ZnYAl4 (Immm)

ZnYAl4 was built from MgYAl4 (Immm) by replacing Mg by Zn.

PBEsol: plane-wave DFT (our DFT code), gave the structure
SevenNet-l3i5: machine-learned potential, relaxed for itself

Computing times, on virtual CPUs of a shared AMD EPYC server
Method | k-points | One run
PBEsol (our DFT code) | 10×10×10 | 41 s on 1 CPU
r2SCAN+rVV10 (VASP) | 10×10×10 | not given
HSE06 (our DFT code) | 8×8×8 | 63 s on 4 CPUs
HSEsol+SOC (our DFT code) | 8×8×8 | 2.2 min on 16 CPUs
SevenNet-l3i5 | n/a | under 1 s on 1 CPU
One run is the wall time to compute the 6-atom cell from scratch, at fixed geometry with those k-points, plus any analysis of its bands, orbitals and charges, which differs between methods.

The plasma energy is the unscreened one, from the bands' slopes on the Fermi surface, which was sampled on a fine grid of its own, and not on the k-mesh. It is not the plasmon's energy, which is shifted by transitions between bands. Among metals that have been measured, Drude fits to optical data mostly come within 10% of such values for simple and noble metals. They are up to about 40% lower for transition metals and their compounds, and lower still for strongly correlated ones. The mean over directions is a root mean square. The resistivity is only the part that phonons cause in a perfect, ordered crystal, by the Boltzmann equation with harmonic phonons and no thermal expansion. In tests, half of 74 compounds measured 1.1 to 2 times r2SCAN's value, or 1.2 to 2.1 times PBEsol's, in part from their defects. A quarter measured more, carbides often several times as much, and a few about a third less than was computed. The mean over directions is the inverse of the mean conductivity, and is near a polycrystal's value.

Property | PBEsol | SevenNet-l3i5
Formation energy (eV/atom) | −0.213 | −0.251
Volume per atom (Å³) | 18.44 | 19.11
Resistivity from phonons at 300 K (mean over directions), in μΩ cm | 18.3 | n/a
Drude plasma energy (mean over directions), in eV | 5.36 | n/a

It has no band gap in PBEsol, and the states at the Fermi level are mainly Al p and Y d. It has none in HSE06 or HSEsol+SOC either.

At 0 K, PBEsol finds no imaginary vibration in a supercell of 384 atoms.

The crystal is orthorhombic, Immm (No. 71), with a = 4.361 Å, b = 5.981 Å, c = 8.485 Å. Its sites are Zn 2d (0, 1/2, 0); Al 8l (0, 0.237, 0.336); Y 2a (0, 0, 0).